Crystal record: CuIrO3 (R-3c)

This crystal was modelled from CuOsO3 (R3c; itself made from LiOsO3 by substitution) by replacing Os by Ir.

How was it computed?
PBE: plane-wave DFT (VASP), gave the structure
PBE+U: local-orbital DFT (GPAW; U = 5.0 eV on Cu 3d), at the PBE geometry
SevenNet-0: machine-learned potential, relaxed for itself

Computing times, on virtual CPUs of a shared server
Method | k-points | One run
PBE (VASP) | 7×7×7 | not given
PBE+U (GPAW) | 7×7×7 | 15 min on 2 CPUs
r2SCAN (GPAW) | 7×7×7 | 9.7 min on 4 CPUs
SevenNet-0 | n/a | under 1 s on 1 CPU
One run is the wall time to compute the 10-atom cell from scratch, at fixed geometry with those k-points, plus any analysis of its bands, orbitals and charges, which differs between methods.

The density of states is a broadened average over interpolated bands, and can be 20% or more from the value at the Fermi level itself.

Where are the atoms?
The crystal is trigonal (R-3c). Its primitive cell in fractional coordinates:
a, b, c = 5.501, 5.501, 5.501 Å; α, β, γ = 56.19°, 56.19°, 56.19°
O 0.3789 0.11 0.7444
O 0.7444 0.3789 0.11
O 0.11 0.7444 0.3789
O 0.2444 0.61 0.8789
O 0.8789 0.2444 0.61
O 0.61 0.8789 0.2444
Cu 0.7444 0.7444 0.7444
Cu 0.2444 0.2444 0.2444
Ir 0.4944 0.4944 0.4944
Ir 0.9944 0.9944 0.9944

What does the calculation predict?
Property | PBE | PBE+U | SevenNet-0
Formation energy (eV/atom) | −0.578 | n/a | −0.598
Volume per atom (Å³) | 10.73 | n/a | 10.73
Bulk modulus (GPa) | n/a | n/a | 220
Density of states within 0.4 eV of E_F (states/eV per atom) | 0.77 | 0.70 | n/a

It has no band gap in PBE, and the states at the Fermi level are mainly Ir d, O p and Cu d.

What is known of its stability?
At 0 K, SevenNet-0 finds no imaginary vibration in a supercell of 80 atoms.